Relaxed structures: Cd4AsSe2I

In Cd4AsSe2I, a fraction x of the Cd atoms was replaced by Mg. Every composition used one cell of 8 atoms with 4 of these sites, and the atoms and the lattice relaxed.

Cd4AsSe2I (I-4), relaxed in PBEsol (GPAW):
{"group": "I-4", "cell": {"a": 6.224, "c": 12.456}, "sites": [["As", "2d", 0, 0.5, 0.75], ["Cd", "8g", 0.217, 0.2299, 0.8598], ["I", "2b", 0, 0, 0.5], ["Se", "2a", 0, 0, 0], ["Se", "2c", 0, 0.5, 0.25]]}

Cd4AsSe2I (I-4), relaxed in r2SCAN (VASP):
{"group": "I-4", "cell": {"a": 6.29, "c": 12.606}, "sites": [["As", "2d", 0, 0.5, 0.75], ["Cd", "8g", 0.215, 0.7706, 0.859], ["I", "2b", 0, 0, 0.5], ["Se", "2a", 0, 0, 0], ["Se", "2c", 0, 0.5, 0.25]]}

MgCd3AsSe2I (P1), relaxed in PBEsol (GPAW):
8
Lattice="-3.1026 3.1147 -6.2062 3.0957 -3.084 -6.1874 -3.0906 -3.1097 6.2027" pbc="T T T"
Cd -1.784 -1.594 -7.943
Se -3.059 -3.06 -6.154
Mg -1.705 1.66 -4.571
Cd 1.693 -1.772 -4.356
As -0.092 -3.128 -3.152
Se -3.077 0.056 -3.08
Cd -1.294 -1.384 -1.737
I -3.075 -3.077 0.033

MgCd3AsSe2I (P1), relaxed in r2SCAN (VASP):
8
Lattice="-3.1345 3.1366 -6.2597 3.1247 -3.1192 -6.2462 -3.114 -3.126 6.2549" pbc="T T T"
Cd -1.817 -1.622 -8.027
Se -3.076 -3.108 -6.201
Mg -1.716 1.679 -4.612
Cd 1.717 -1.805 -4.38
As -0.101 -3.164 -3.19
Se -3.092 0.074 -3.123
Cd -1.294 -1.396 -1.766
I -3.122 -3.084 0.041

Mg2Cd2AsSe2I (P1), relaxed in PBEsol (GPAW):
8
Lattice="-3.093 3.0924 -6.2062 3.0402 -3.0758 -6.1716 -3.041 -3.0932 6.1799" pbc="T T T"
Cd -1.833 -1.62 -8.035
Cd 1.692 -1.815 -4.338
As -0.157 -3.03 -3.094
Se -3.01 0.029 -3.106
Mg -1.393 -1.351 -1.632
I -3.024 -3.088 -0.017
Se -6.077 -0.021 -0.022
Mg -4.68 -1.421 1.616

Mg2Cd2AsSe2I (P1), relaxed in r2SCAN (VASP):
8
Lattice="-3.1079 3.1076 -6.2314 3.0704 -3.0994 -6.2086 -3.0709 -3.1081 6.2127" pbc="T T T"
Cd -1.848 -1.647 -8.087
Cd 1.713 -1.838 -4.349
As -0.168 -3.049 -3.114
Se -2.999 0.032 -3.116
Mg -1.394 -1.369 -1.645
I -3.051 -3.066 -0.014
Se -6.129 -0.049 -0.015
Mg -4.717 -1.418 1.632

Mg3CdAsSe2I (P1), relaxed in PBEsol (GPAW):
8
Lattice="-3.082 3.0465 -6.1421 3.0427 -3.0768 -6.1376 -3.0517 -3.0555 6.1225" pbc="T T T"
Cd -1.869 -1.673 -7.987
I 0.006 -0.044 -6.107
Se -3.063 3.009 -6.107
As -0.073 -2.97 -3.142
Se -3.028 -0.033 -3.062
Mg -1.374 -1.412 -1.624
Mg -1.333 -4.771 1.705
Mg -4.691 -1.387 1.692

Mg3CdAsSe2I (P1), relaxed in r2SCAN (VASP):
8
Lattice="-3.0934 3.0682 -6.1614 3.0665 -3.0876 -6.1577 -3.0657 -3.0673 6.148" pbc="T T T"
Cd -1.871 -1.675 -8.017
Se -3.092 3.019 -6.113
As -0.068 -2.974 -3.151
Se -3.021 -0.039 -3.082
Mg -1.369 -1.417 -1.636
I -3.036 -3.081 0.038
Mg -1.341 -4.794 1.716
Mg -4.717 -1.375 1.706

Mg4AsSe2I (I-4), relaxed in PBEsol (GPAW):
{"group": "I-4", "cell": {"a": 6.106, "c": 12.217}, "sites": [["As", "2d", 0, 0.5, 0.75], ["I", "2b", 0, 0, 0.5], ["Mg", "8g", 0.2184, 0.772, 0.8602], ["Se", "2a", 0, 0, 0], ["Se", "2c", 0, 0.5, 0.25]]}

Mg4AsSe2I (I-4), relaxed in r2SCAN (VASP):
{"group": "I-4", "cell": {"a": 6.113, "c": 12.226}, "sites": [["As", "2d", 0, 0.5, 0.75], ["I", "2b", 0, 0, 0.5], ["Mg", "8g", 0.2176, 0.7718, 0.8599], ["Se", "2a", 0, 0, 0], ["Se", "2c", 0, 0.5, 0.25]]}
